Relaxed structures: PtAg2

Films of PtAg2 with (100) faces were cut to different thicknesses. Each has the bulk's composition, and bare surfaces. Indices refer to the conventional cell of the ordered crystal (P2/m). On the cubic axes of the simpler crystal in which Ag and Pt aren't told apart, (100) is of the type {111}. The in-plane lattice was held at the bulk's, and all atoms relaxed.

PtAg2 (P2/m), relaxed in r2SCAN:
{"group": "P2/m", "cell": {"a": 7.021, "b": 2.825, "c": 9.966, "beta": 91.01}, "sites": [["Ag", "2m", 0.33, 0, 0.3303], ["Ag", "2m", 0.3512, 0, 0.8386], ["Ag", "2n", 0.0109, 0.5, 0.7494], ["Ag", "2n", 0.3318, 0.5, 0.5818], ["Pt", "1a", 0, 0, 0], ["Pt", "1c", 0, 0, 0.5], ["Pt", "2n", 0.3133, 0.5, 0.0816]]}

PtAg2 (P2/m), relaxed in PBEsol:
{"group": "P2/m", "cell": {"a": 6.928, "b": 2.801, "c": 9.872, "beta": 90.58}, "sites": [["Ag", "2m", 0.331, 0, 0.3296], ["Ag", "2m", 0.346, 0, 0.8358], ["Ag", "2n", 0.0073, 0.5, 0.7494], ["Ag", "2n", 0.3318, 0.5, 0.5812], ["Pt", "1a", 0, 0, 0], ["Pt", "1c", 0, 0, 0.5], ["Pt", "2n", 0.319, 0.5, 0.0796]]}

The (100) surface of PtAg2 (P2/m), 6.9 Å film, relaxed in r2SCAN:
12
Lattice="2.8248 0 0 0 9.9648 0 0 0 17.7898" pbc="T T F"
Ag 0 1.606 6.391
Ag 1.412 4.167 6.546
Ag 0 6.711 6.581
Pt 1.412 9.153 6.743
Ag 1.412 2.473 8.779
Pt 0 4.95 8.895
Pt 0 9.933 8.895
Ag 1.412 7.427 9.011
Pt 1.412 0.748 11.047
Ag 0 3.19 11.209
Ag 1.412 5.734 11.244
Ag 0 8.295 11.399

The (100) surface of PtAg2 (P2/m), 6.9 Å film, relaxed in PBEsol:
12
Lattice="2.801 0 0 0 9.8726 0 0 0 17.7898" pbc="T T F"
Ag 0 1.591 6.437
Ag 1.401 4.123 6.573
Ag 0 6.639 6.61
Pt 1.401 9.062 6.746
Ag 1.401 2.448 8.788
Pt 0 4.905 8.895
Pt 0 9.841 8.895
Ag 1.401 7.361 9.001
Pt 1.401 0.747 11.044
Ag 0 3.17 11.18
Ag 1.401 5.686 11.217
Ag 0 8.218 11.352

The (100) surface of PtAg2 (P2/m), 13.8 Å film, relaxed in r2SCAN:
24
Lattice="2.8248 0 0 0 9.9648 0 0 0 24.7144" pbc="T T F"
Ag 0 1.591 6.376
Ag 1.412 4.147 6.484
Ag 0 6.719 6.467
Pt 1.412 9.159 6.746
Ag 1.412 2.449 8.771
Pt 0 4.937 8.805
Ag 1.412 7.399 8.914
Pt 0 9.936 8.922
Pt 1.412 0.749 11.119
Ag 0 3.237 11.153
Ag 1.412 5.723 11.164
Ag 0 8.262 11.283
Ag 0 1.607 13.431
Ag 1.412 4.146 13.55
Ag 0 6.632 13.562
Pt 1.412 9.12 13.595
Ag 1.412 2.47 15.801
Pt 0 9.897 15.793
Pt 0 4.931 15.91
Ag 1.412 7.42 15.943
Pt 1.412 0.71 17.968
Ag 0 3.149 18.247
Ag 1.412 5.721 18.23
Ag 0 8.278 18.338

The (100) surface of PtAg2 (P2/m), 13.8 Å film, relaxed in PBEsol:
24
Lattice="2.801 0 0 0 9.8726 0 0 0 24.7144" pbc="T T F"
Ag 0 1.566 6.466
Ag 0 6.632 6.542
Ag 1.401 4.09 6.555
Pt 1.401 9.055 6.788
Ag 1.401 2.414 8.825
Pt 0 4.88 8.849
Ag 1.401 7.32 8.944
Pt 0 9.833 8.957
Pt 1.401 0.731 11.155
Ag 0 3.203 11.17
Ag 1.401 5.666 11.182
Ag 0 8.17 11.275
Ag 0 1.608 13.439
Ag 1.401 4.111 13.533
Ag 0 6.575 13.544
Pt 1.401 9.046 13.559
Ag 1.401 2.457 15.77
Pt 0 9.816 15.757
Pt 0 4.897 15.865
Ag 1.401 7.363 15.89
Pt 1.401 0.722 17.927
Ag 0 3.145 18.172
Ag 1.401 5.687 18.16
Ag 0 8.211 18.248

The (100) surface of PtAg2 (P2/m), 20.8 Å film, relaxed in r2SCAN:
36
Lattice="2.8248 0 0 0 9.9648 0 0 0 31.6391" pbc="T T F"
Ag 0 1.628 6.317
Ag 1.412 4.178 6.426
Ag 0 6.752 6.432
Pt 1.412 9.195 6.706
Ag 1.412 2.483 8.711
Pt 0 4.974 8.752
Pt 0 0.003 8.882
Ag 1.412 7.438 8.881
Pt 1.412 0.789 11.068
Ag 0 3.263 11.098
Ag 1.412 5.749 11.109
Ag 0 8.309 11.262
Ag 0 1.601 13.39
Ag 1.412 4.133 13.489
Ag 0 6.635 13.492
Pt 1.412 9.133 13.605
Ag 1.412 2.438 15.768
Pt 0 4.918 15.82
Pt 0 9.901 15.82
Ag 1.412 7.398 15.871
Pt 1.412 0.703 18.034
Ag 0 3.202 18.147
Ag 1.412 5.703 18.15
Ag 0 8.235 18.249
Ag 0 1.527 20.377
Ag 1.412 4.087 20.53
Ag 0 6.573 20.541
Pt 1.412 9.047 20.571
Ag 1.412 2.398 22.758
Pt 0 9.833 22.757
Pt 0 4.862 22.887
Ag 1.412 7.353 22.928
Pt 1.412 0.641 24.933
Ag 0 3.084 25.207
Ag 1.412 5.658 25.213
Ag 0 8.208 25.322

The (100) surface of PtAg2 (P2/m), 20.8 Å film, relaxed in PBEsol:
36
Lattice="2.801 0 0 0 9.8726 0 0 0 31.6391" pbc="T T F"
Ag 0 1.578 6.461
Ag 1.401 4.097 6.547
Ag 0 6.642 6.554
Pt 1.401 9.067 6.798
Ag 1.401 2.424 8.817
Pt 0 4.89 8.843
Ag 1.401 7.334 8.957
Pt 0 9.843 8.968
Pt 1.401 0.745 11.157
Ag 0 3.206 11.164
Ag 1.401 5.669 11.173
Ag 0 8.19 11.296
Ag 0 1.592 13.45
Ag 1.401 4.085 13.517
Ag 0 6.562 13.518
Pt 1.401 9.048 13.604
Ag 1.401 2.415 15.787
Pt 0 4.873 15.82
Pt 0 9.809 15.82
Ag 1.401 7.33 15.852
Pt 1.401 0.697 18.036
Ag 0 3.184 18.122
Ag 1.401 5.66 18.122
Ag 0 8.154 18.19
Ag 0 1.555 20.343
Ag 1.401 4.076 20.466
Ag 0 6.54 20.475
Pt 1.401 9 20.482
Ag 1.401 2.411 22.682
Pt 0 9.775 22.671
Pt 0 4.855 22.796
Ag 1.401 7.321 22.822
Pt 1.401 0.678 24.841
Ag 0 3.103 25.085
Ag 1.401 5.648 25.092
Ag 0 8.167 25.178
